Relaxed structures: Ga2NP

In Ga2NP, every P atom was replaced by As or Sb. Each began in the structure of Ga2NP, and the atoms and the lattice relaxed within its symmetry.

Ga2NP (P3m1), relaxed in PBEsol:
{"group": "P3m1", "cell": {"a": 3.511, "c": 11.604}, "sites": [["Ga", "1a", 0, 0, 0.2513], ["Ga", "1a", 0, 0, 0.7519], ["Ga", "1c", "2/3", "1/3", 0.0371], ["Ga", "1c", "2/3", "1/3", 0.4648], ["N", "1a", 0, 0, 0.419], ["N", "1c", "2/3", "1/3", 0.2057], ["P", "1a", 0, 0, 0.952], ["P", "1c", "2/3", "1/3", 0.6683]]}

Ga2NAs (P3m1), relaxed in PBEsol:
{"group": "P3m1", "cell": {"a": 3.585, "c": 11.914}, "sites": [["As", "1a", 0, 0, 0.9546], ["As", "1c", "2/3", "1/3", 0.6634], ["Ga", "1a", 0, 0, 0.2519], ["Ga", "1a", 0, 0, 0.7527], ["Ga", "1c", "2/3", "1/3", 0.0462], ["Ga", "1c", "2/3", "1/3", 0.4562], ["N", "1a", 0, 0, 0.4152], ["N", "1c", "2/3", "1/3", 0.2097]]}

Ga2NSb (P3m1), unstable to distortion according to a learned potential, relaxed in PBEsol:
{"group": "P3m1", "cell": {"a": 3.146, "c": 16.787}, "sites": [["Ga", "1a", 0, 0, 0.2713], ["Ga", "1a", 0, 0, 0.7781], ["Ga", "1c", "2/3", "1/3", 0.1136], ["Ga", "1c", "2/3", "1/3", 0.4281], ["N", "1a", 0, 0, 0.3878], ["N", "1c", "2/3", "1/3", 0.2329], ["Sb", "1a", 0, 0, 0.9487], ["Sb", "1c", "2/3", "1/3", 0.5895]]}

Ga2NAs (P3m1), held on the lattice of Ga2NP, relaxed in PBEsol:
{"group": "P3m1", "cell": {"a": 3.51, "c": 11.607}, "sites": [["As", "1a", 0, 0, 0.9539], ["As", "1c", "2/3", "1/3", 0.6616], ["Ga", "1a", 0, 0, 0.2512], ["Ga", "1a", 0, 0, 0.7527], ["Ga", "1c", "2/3", "1/3", 0.0465], ["Ga", "1c", "2/3", "1/3", 0.4553], ["N", "1a", 0, 0, 0.4167], ["N", "1c", "2/3", "1/3", 0.212]]}
